Relaxed structures: InBP2

In InBP2, every P atom was replaced by N, As or Sb. Each began in the structure of InBP2, and the atoms and the lattice relaxed within its symmetry.

InBP2 (R3m), relaxed in PW91 (SIESTA):
{"group": "R3m", "cell": {"a": 3.708, "c": 19.037}, "sites": [["B", "3a", 0, 0, 0.4972], ["In", "3a", 0, 0, 0.9966], ["P", "3a", 0, 0, 0.394], ["P", "3a", 0, 0, 0.8622]]}

InBN2 (R3m), unstable to distortion according to a learned potential, relaxed in r2SCAN (VASP):
{"group": "R3m", "cell": {"a": 3.076, "c": 15.501}, "sites": [["B", "3a", 0, 0, 0.4925], ["In", "3a", 0, 0, 0.9974], ["N", "3a", 0, 0, 0.3993], ["N", "3a", 0, 0, 0.8608]]}

InBN2 (R3m), unstable to distortion according to a learned potential, relaxed in LDA (VASP):
{"group": "R3m", "cell": {"a": 3.023, "c": 15.428}, "sites": [["B", "3a", 0, 0, 0.4933], ["In", "3a", 0, 0, 0.9967], ["N", "3a", 0, 0, 0.3998], ["N", "3a", 0, 0, 0.8603]]}

InBN2 (R3m), unstable to distortion according to a learned potential, relaxed in PW91 (SIESTA):
{"group": "R3m", "cell": {"a": 3.104, "c": 15.68}, "sites": [["B", "3a", 0, 0, 0.493], ["In", "3a", 0, 0, 0.9973], ["N", "3a", 0, 0, 0.3994], ["N", "3a", 0, 0, 0.8603]]}

InBAs2 (R3m), relaxed in PW91 (SIESTA):
{"group": "R3m", "cell": {"a": 3.899, "c": 19.856}, "sites": [["As", "3a", 0, 0, 0.1373], ["As", "3a", 0, 0, 0.6071], ["B", "3a", 0, 0, 0.5026], ["In", "3a", 0, 0, 0.0031]]}

InBSb2 (R3m), unstable to distortion according to a learned potential, relaxed in PW91 (SIESTA):
{"group": "R3m", "cell": {"a": 4.196, "c": 21.529}, "sites": [["B", "3a", 0, 0, 0.5013], ["In", "3a", 0, 0, 0.0038], ["Sb", "3a", 0, 0, 0.1366], ["Sb", "3a", 0, 0, 0.6082]]}

InBAs2 (R3m), held on the lattice of InBP2, relaxed in r2SCAN (VASP):
{"group": "R3m", "cell": {"a": 3.67, "c": 18.792}, "sites": [["As", "3a", 0, 0, 0.3936], ["As", "3a", 0, 0, 0.8624], ["B", "3a", 0, 0, 0.4991], ["In", "3a", 0, 0, 0.9949]]}

InBAs2 (R3m), held on the lattice of InBP2, relaxed in LDA (VASP):
{"group": "R3m", "cell": {"a": 3.605, "c": 18.683}, "sites": [["As", "3a", 0, 0, 0.1381], ["As", "3a", 0, 0, 0.6055], ["B", "3a", 0, 0, 0.5002], ["In", "3a", 0, 0, 0.0063]]}

InBAs2 (R3m), held on the lattice of InBP2, relaxed in PW91 (SIESTA):
{"group": "R3m", "cell": {"a": 3.708, "c": 19.038}, "sites": [["As", "3a", 0, 0, 0.394], ["As", "3a", 0, 0, 0.862], ["B", "3a", 0, 0, 0.4993], ["In", "3a", 0, 0, 0.9946]]}
